Relaxed structures: InGa2N3

One point defect at a time was put into strained InGa2N3: Ga vacancy; N interstitial; Cu interstitial. The perfect cell has 30 atoms. Its lattice was held, and the atoms relaxed.

A neutral Ga vacancy in InGa2N3 (I-4m2), under +2% of biaxial strain in the (001) plane (on the ordered crystal's own axes), 30-atom cell, spin-polarized, relaxed in PBEsol (VASP):
29
Lattice="3.3481 6.6962 0 6.6962 -3.3481 0 -1.674 5.0221 -6.8722" pbc="T T T"
In 5.018 5.03 -6.864
In 5.026 8.362 -6.864
N 5.321 3.336 -5.698
N 1.375 3.36 -5.698
N 1.74 6.713 -5.542
N 5.022 6.696 -5.536
N 8.304 6.679 -5.542
Ga 6.776 3.33 -4.487
Ga -0.08 3.366 -4.487
Ga 6.67 6.629 -4.488
Ga 3.374 6.763 -4.488
N 6.696 1.674 -3.427
N 6.713 4.976 -3.42
N 3.331 8.417 -3.42
N 3.338 1.435 -3.289
N 3.358 5.261 -3.289
Ga 1.652 1.704 -2.385
Ga 5.03 1.687 -2.391
Ga 1.666 5.009 -2.391
Ga 5.045 4.992 -2.385
Ga 8.37 5.022 -2.356
N 1.674 0 -1.353
N 5.03 0.001 -1.324
N 5.018 3.333 -1.345
N 8.363 3.347 -1.324
N 1.678 3.363 -1.345
In 3.357 0.027 -0.001
In 3.348 3.348 -0.015
In 3.339 6.669 -0.001

A neutral N interstitial in InGa2N3 (I-4m2), under +2% of biaxial strain in the (001) plane (on the ordered crystal's own axes), 30-atom cell, spin-polarized, relaxed in PBEsol (VASP):
31
Lattice="3.3481 6.6962 0 6.6962 -3.3481 0 -1.674 5.0221 -6.8722" pbc="T T T"
In 4.963 5.046 -6.816
In 1.733 5.106 -6.816
N 1.637 3.341 -5.634
N 5.059 6.811 -5.634
N 1.674 10.098 -5.602
N 4.983 3.349 -5.534
N 1.713 6.803 -5.534
Ga 3.284 3.119 -4.575
Ga -0.013 3.463 -4.563
Ga 6.709 6.69 -4.563
Ga 3.412 7.034 -4.575
Ga 6.696 3.402 -4.518
N 6.56 1.746 -3.489
N 2.88 4.603 -3.48
N 6.832 5.059 -3.489
N 3.816 5.55 -3.48
N 3.298 1.57 -3.443
N 3.399 8.582 -3.443
Ga 1.674 1.728 -2.355
Ga 4.946 1.706 -2.416
Ga 1.42 5.011 -2.358
Ga 5.276 5.142 -2.358
Ga 8.447 5.098 -2.415
N 4.994 3.424 -1.433
N 8.398 3.381 -1.433
N 1.749 0.086 -1.281
N 5.022 0.054 -1.339
N 1.599 3.37 -1.282
In 3.34 3.425 -0.07
In 6.696 3.402 -0.139
In 3.356 6.727 -0.07

A neutral Cu interstitial in InGa2N3 (I-4m2), under +2% of biaxial strain in the (001) plane (on the ordered crystal's own axes), 30-atom cell, relaxed in PBEsol (VASP):
{"group": "I-4", "cell": {"a": 7.487, "c": 13.744}, "sites": [["Cu", "2b", 0, 0, 0.5], ["Ga", "4e", 0, 0, 0.3204], ["Ga", "8g", 0.0997, 0.6999, 0.8265], ["Ga", "8g", 0.1019, 0.6992, 0.1739], ["In", "2a", 0, 0, 0], ["In", "8g", 0.1086, 0.684, 0.4997], ["N", "2d", 0, 0.5, 0.75], ["N", "4f", 0, 0.5, 0.1003], ["N", "8g", 0.0984, 0.196, 0.9007], ["N", "8g", 0.0989, 0.2021, 0.5972], ["N", "8g", 0.1003, 0.2012, 0.2487]]}
